Relaxed structures: CdSSe4

In CdSSe4, every Cd atom was replaced by Ca, Hg or Pb. Each began in the structure of CdSSe4, and the atoms and the lattice relaxed within its symmetry.

CdSSe4 (Pmn21), unstable to distortion according to a learned potential, relaxed in rev-vdW-DF2 (VASP):
{"group": "Pmn2_1", "cell": {"a": 7.677, "b": 7.11, "c": 6.966}, "sites": [["Cd", "2a", 0, 0.5444, 0.2719], ["S", "2a", 0, 0.721, 0.7619], ["Se", "2a", 0, 0.383, 0.7819], ["Se", "2a", 0, 0.852, 0.0412], ["Se", "4b", 0.2277, 0.329, 0.0193]]}

CdSSe4 (Pmn21), unstable to distortion according to a learned potential, relaxed in r2SCAN+rVV10 (VASP):
{"group": "Pmn2_1", "cell": {"a": 7.643, "b": 7.187, "c": 7.0}, "sites": [["Cd", "2a", 0, 0.5529, 0.2707], ["S", "2a", 0, 0.7183, 0.7638], ["Se", "2a", 0, 0.3922, 0.7875], ["Se", "2a", 0, 0.8501, 0.0376], ["Se", "4b", 0.2262, 0.3371, 0.018]]}

PbSSe4 (Pmn21), held on the lattice of CdSSe4, relaxed in rev-vdW-DF2 (VASP):
{"group": "Pmn2_1", "cell": {"a": 7.678, "b": 7.11, "c": 6.966}, "sites": [["Pb", "2a", 0, 0.4277, 0.2999], ["S", "2a", 0, 0.6628, 0.7613], ["Se", "2a", 0, 0.3048, 0.7726], ["Se", "2a", 0, 0.7661, 0.0548], ["Se", "4b", 0.2375, 0.2839, 0.0035]]}
